Relaxed structures: InAl5N4P2

One point defect at a time was put into InAl5N4P2: Al vacancy (site 1 of 5); Al vacancy (site 5 of 5); O interstitial. The perfect cell has 36 atoms. Its lattice was held, and the atoms relaxed.

InAl5N4P2 (Cm), relaxed in PBEsol:
{"group": "Cm", "cell": {"a": 12.772, "b": 3.374, "c": 8.161, "beta": 107.24}, "sites": [["Al", "2a", 0.0467, 0.5, 0.1202], ["Al", "2a", 0.2446, 0, 0.4307], ["Al", "2a", 0.2712, 0, 0.0948], ["Al", "2a", 0.4006, 0.5, 0.7607], ["Al", "2a", 0.4295, 0.5, 0.3593], ["In", "2a", 0.0985, 0.5, 0.7449], ["N", "2a", 0.1456, 0, 0.1853], ["N", "2a", 0.3297, 0.5, 0.501], ["N", "2a", 0.4216, 0, 0.2398], ["N", "2a", 0.4716, 0, 0.8628], ["P", "2a", 0.0998, 0, 0.5374], ["P", "2a", 0.2806, 0.5, 0.923]]}

InAl5N4P2 (Cm), relaxed in r2SCAN:
{"group": "Cm", "cell": {"a": 12.757, "b": 3.387, "c": 8.165, "beta": 107.12}, "sites": [["Al", "2a", 0.0473, 0.5, 0.1196], ["Al", "2a", 0.2442, 0, 0.4309], ["Al", "2a", 0.2724, 0, 0.0943], ["Al", "2a", 0.3999, 0.5, 0.763], ["Al", "2a", 0.43, 0.5, 0.3605], ["In", "2a", 0.0979, 0.5, 0.742], ["N", "2a", 0.1467, 0, 0.1849], ["N", "2a", 0.3295, 0.5, 0.5011], ["N", "2a", 0.4215, 0, 0.2404], ["N", "2a", 0.4718, 0, 0.8627], ["P", "2a", 0.0996, 0, 0.5372], ["P", "2a", 0.2791, 0.5, 0.9234]]}

A neutral Al vacancy (site 1 of 5) in InAl5N4P2 (Cm), 36-atom cell, relaxed in PBEsol:
35
Lattice="-6.3843 5.0609 0.1449 6.3843 5.0609 -0.1449 2.2417 0 -7.8475" pbc="T T T"
Al 5.478 6.588 -7.25
Al -0.891 5.219 -7.081
Al 2.436 1.737 -6.907
Al 2.459 5.013 -6.923
Al 2.727 8.44 -6.928
N 3.724 6.693 -6.492
N 3.267 3.372 -6.368
N -2.655 5.117 -6.337
N 0.62 1.659 -5.993
N 0.645 5.088 -5.98
N 1.184 8.446 -5.818
Al 6.949 4.997 -5.222
Al 0.517 3.372 -5.052
Al 0.578 6.82 -5.079
Al 4.317 3.37 -4.739
Al 4.417 6.701 -4.618
Al -1.966 5.113 -4.463
N 5.32 4.999 -4.104
N -1.049 6.81 -3.961
N -1.11 3.377 -3.918
P 2.26 3.276 -3.567
P 2.336 6.448 -3.642
P -4.056 5.441 -3.507
In 1.892 8.462 -2.33
Al 5.607 4.988 -2.031
Al -0.791 3.374 -1.901
Al -0.754 6.82 -1.891
In 1.889 4.989 -1.763
In 1.89 1.705 -1.644
N 0.084 8.442 -1.19
N -0.16 1.648 -1.094
N -0.141 5.095 -1.111
P -2.713 3.383 -0.575
P 3.851 4.491 -0.423
P -2.491 7.324 -0.244

A neutral Al vacancy (site 5 of 5) in InAl5N4P2 (Cm), 36-atom cell, relaxed in PBEsol:
35
Lattice="-6.3843 5.0609 0.1449 6.3843 5.0609 -0.1449 2.2417 0 -7.8475" pbc="T T T"
Al 5.526 3.374 -7.12
Al 5.458 6.723 -7.138
Al -0.926 5.086 -6.993
Al 2.543 1.641 -6.902
Al 2.543 5.107 -6.902
Al 2.566 8.435 -6.892
N 3.639 6.751 -6.406
N -2.745 5.057 -6.262
N 3.746 3.374 -6.212
N 0.777 8.435 -5.966
N 0.711 1.707 -5.866
N 0.711 5.041 -5.866
Al 6.883 5.018 -5.156
Al 0.499 6.791 -5.011
Al 0.485 3.374 -4.874
Al 4.298 6.716 -4.543
P 4.161 3.374 -4.411
Al -2.086 5.093 -4.398
N 5.216 4.903 -4.113
N -1.169 6.906 -3.968
N -1.172 3.374 -3.843
P 2.22 6.652 -3.573
P -4.165 5.157 -3.428
In 1.713 2.042 -2.291
In 1.713 4.706 -2.291
In 1.805 8.435 -1.988
Al -0.803 3.374 -1.769
Al 5.596 5.049 -1.843
Al -0.788 6.759 -1.699
N -0.079 1.672 -1.018
N -0.079 5.076 -1.018
N -0.076 8.435 -1.003
P 3.552 5.049 -0.751
P -2.833 6.76 -0.606
P -2.682 3.374 -0.458

A neutral Al vacancy (site 5 of 5) in InAl5N4P2 (Cm), 36-atom cell, relaxed in r2SCAN:
35
Lattice="-6.3771 5.08 0.1396 6.3771 5.08 -0.1396 2.2325 0 -7.8534" pbc="T T T"
Al 5.452 6.768 -7.135
Al 5.502 3.387 -7.05
Al -0.925 5.085 -6.995
Al 2.562 1.717 -6.851
Al 2.562 5.056 -6.851
Al 2.636 8.467 -6.808
N 3.639 6.791 -6.407
N 3.603 3.387 -6.331
N -2.738 5.062 -6.268
N 0.844 8.467 -6.006
N 0.714 1.744 -5.88
N 0.714 5.03 -5.88
Al 6.89 5.036 -5.239
Al 0.513 6.818 -5.1
Al 0.443 3.387 -4.888
P 4.163 3.387 -4.579
N 5.129 4.869 -4.578
Al 4.278 6.68 -4.574
Al -2.099 5.173 -4.434
N -1.248 6.984 -4.438
N -1.18 3.387 -3.841
P 2.183 6.644 -3.594
P -4.195 5.21 -3.455
In 1.707 2.055 -2.283
In 1.707 4.718 -2.283
In 1.769 8.467 -2.065
Al -0.808 3.387 -1.724
Al 5.653 5.093 -1.423
Al -0.724 6.76 -1.284
N -0.037 1.719 -0.913
N -0.037 5.054 -0.913
N -0.004 8.467 -0.872
P 3.513 5.053 -0.689
P -2.734 3.387 -0.499
P -2.864 6.801 -0.549

A neutral O interstitial in InAl5N4P2 (Cm), 36-atom cell, relaxed in PBEsol:
37
Lattice="-6.3843 5.0609 0.1449 6.3843 5.0609 -0.1449 2.2417 0 -7.8475" pbc="T T T"
Al 5.439 6.643 -7.211
Al -0.945 5.166 -7.066
Al 2.397 1.737 -7.007
Al 2.397 5.011 -7.007
N 3.222 3.374 -6.738
Al 2.796 8.435 -6.688
N 3.677 6.716 -6.473
Al 5.04 3.374 -6.369
N -2.707 5.093 -6.328
N 0.676 1.683 -6.034
N 0.676 5.065 -6.034
N 1.075 8.435 -5.892
Al 6.983 5.029 -5.32
Al 0.598 6.78 -5.175
Al 0.477 3.374 -5.119
N 5.172 4.866 -4.891
Al 4.361 6.599 -4.712
N -1.213 6.943 -4.746
Al -2.024 5.21 -4.567
N -1.127 3.374 -3.98
Al 4.424 3.374 -4.031
P 2.166 3.374 -3.619
P 2.298 6.559 -3.635
P -4.086 5.25 -3.49
O -1.114 8.435 -2.423
In 1.917 8.435 -2.142
Al -0.807 3.374 -1.981
In 1.825 1.701 -1.827
In 1.825 5.047 -1.827
Al 5.724 4.761 -1.462
Al -0.661 7.048 -1.317
N -0.183 1.553 -1.152
N -0.183 5.194 -1.152
N 0.408 8.435 -0.649
P -2.599 3.374 -0.533
P 3.675 4.617 -0.379
P -2.709 7.192 -0.234

A neutral O interstitial in InAl5N4P2 (Cm), 36-atom cell, relaxed in r2SCAN:
37
Lattice="-6.3771 5.08 0.1396 6.3771 5.08 -0.1396 2.2325 0 -7.8534" pbc="T T T"
Al 5.447 6.689 -7.208
Al -0.93 5.165 -7.069
Al 2.371 1.76 -7.029
Al 2.371 5.013 -7.029
N 3.194 3.387 -6.775
Al 2.807 8.467 -6.685
N 3.701 6.764 -6.471
Al 4.997 3.387 -6.388
N -2.676 5.09 -6.331
N 0.676 1.694 -6.032
N 0.676 5.08 -6.032
N 1.097 8.467 -5.883
Al 6.972 5.039 -5.333
Al 0.595 6.814 -5.194
Al 0.488 3.387 -5.1
N 5.164 4.875 -4.896
N -1.213 6.978 -4.756
Al 4.349 6.609 -4.72
Al -2.028 5.244 -4.58
N -1.11 3.387 -3.967
Al 4.462 3.387 -4.023
P 2.195 3.387 -3.623
P 2.286 6.605 -3.64
P -4.091 5.249 -3.5
O -1.103 8.467 -2.414
In 1.885 8.467 -2.135
Al -0.83 3.387 -1.989
In 1.811 1.705 -1.853
In 1.811 5.069 -1.853
Al 5.696 4.766 -1.429
Al -0.681 7.087 -1.29
N -0.184 1.538 -1.15
N -0.184 5.235 -1.15
P -2.611 3.387 -0.552
N 0.388 8.467 -0.629
P 3.642 4.664 -0.374
P -2.735 7.19 -0.234
